Relaxed structures: Ge4RuP4

In Ge4RuP4, a fraction x of the Ge atoms was replaced by Sn. Every composition used one cell of 9 atoms with 4 of these sites, and the atoms and the lattice relaxed.

SnGe3RuP4 (P1), relaxed in PBEsol (VASP):
9
Lattice="5.1373 -0.0077 0.0074 1.9105 0.014 -5.4962 2.3462 5.9722 0.3026" pbc="T T T"
P 3.368 1.841 -5.333
Ru 4.254 5.983 -5.164
Ge 7.765 4.117 -5.058
Ge 5.4 1.31 -4.152
P 6.316 3.382 -3.356
Ge 4.995 5.305 -2.909
P 4.37 0.582 -2.117
Sn 2.888 2.552 -1.741
P 3.932 4.662 -0.882

SnGe3RuP4 (P1), relaxed in r2SCAN (VASP):
9
Lattice="5.1661 -0.0065 0.0045 1.9243 0.0133 -5.5332 2.3606 5.9983 0.3046" pbc="T T T"
P 3.4 1.855 -5.376
Ru 4.276 6.009 -5.19
Ge 7.805 4.129 -5.092
Ge 5.427 1.321 -4.174
P 6.369 3.393 -3.385
Ge 5.043 5.314 -2.93
P 4.374 0.605 -2.141
Sn 2.893 2.57 -1.741
P 3.968 4.669 -0.902

Sn2Ge2RuP4 (P1), relaxed in PBEsol (VASP):
9
Lattice="5.1824 -0.0189 0.0125 1.9218 0.0001 -5.6752 2.3543 6.0255 0.3256" pbc="T T T"
P 3.373 1.837 -5.529
Ge 7.819 4.129 -5.229
Ge 5.441 1.32 -4.318
P 6.459 3.324 -3.479
Sn 4.971 5.332 -2.979
P 4.473 0.659 -2.187
Sn 2.91 2.555 -1.75
P 3.891 4.664 -0.787
Ru 5.142 0.007 -0.007

Sn2Ge2RuP4 (P1), relaxed in r2SCAN (VASP):
9
Lattice="5.2156 -0.0195 0.0114 1.9354 0.0024 -5.7062 2.3688 6.06 0.3242" pbc="T T T"
P 3.408 1.856 -5.567
Ge 7.862 4.145 -5.257
Ge 5.474 1.333 -4.332
P 6.511 3.339 -3.5
Sn 5.021 5.352 -3.004
P 4.475 0.685 -2.207
Sn 2.917 2.58 -1.752
P 3.928 4.681 -0.811
Ru 5.172 0.003 0.001

Sn3GeRuP4 (P1), relaxed in PBEsol (VASP):
9
Lattice="5.2952 -0.0099 0.0193 1.957 0.0359 -5.6577 2.4168 6.1903 0.2931" pbc="T T T"
P 3.536 1.855 -5.509
Sn 7.984 4.291 -5.216
Ge 5.589 1.37 -4.296
P 6.488 3.393 -3.365
Sn 5.114 5.536 -3.021
P 4.564 0.71 -2.178
Sn 2.983 2.634 -1.767
P 3.899 4.84 -0.902
Ru 5.305 0.073 -0.022

Sn3GeRuP4 (P1), relaxed in r2SCAN (VASP):
9
Lattice="5.3292 -0.0082 0.0152 1.9741 0.037 -5.7 2.4341 6.2205 0.2929" pbc="T T T"
P 3.574 1.875 -5.558
Sn 8.036 4.312 -5.259
Ge 5.623 1.386 -4.319
P 6.554 3.409 -3.402
Sn 5.161 5.547 -3.05
P 4.567 0.732 -2.204
Sn 2.991 2.653 -1.769
P 3.938 4.852 -0.925
Ru 5.337 0.069 -0.016

Sn4RuP4 (P1), relaxed in HSE06 (VASP):
9
Lattice="5.411 -0.0115 -0.0017 2.0224 0.0115 -5.7852 2.4667 6.2615 0.316" pbc="T T T"
Sn 8.19 4.312 -5.389
Sn 5.709 1.371 -4.373
P 6.775 3.516 -3.439
Sn 5.251 5.555 -3.079
P 4.563 0.697 -2.155
Sn 3.04 2.669 -1.765
P 4.022 4.852 -0.934
Ru 0.037 0.016 -0.057
P 1.531 1.869 0.07

Sn4RuP4 (P1), relaxed in PBEsol (VASP):
9
Lattice="5.4042 -0.0157 -0.0016 2.0198 0.0146 -5.773 2.4588 6.252 0.3103" pbc="T T T"
Sn 8.179 4.306 -5.384
Sn 5.708 1.37 -4.371
P 6.752 3.521 -3.427
Sn 5.22 5.559 -3.077
P 4.583 0.672 -2.144
Sn 3.047 2.658 -1.773
P 4 4.861 -0.922
Ru 0.043 0.019 -0.069
P 1.518 1.85 0.069
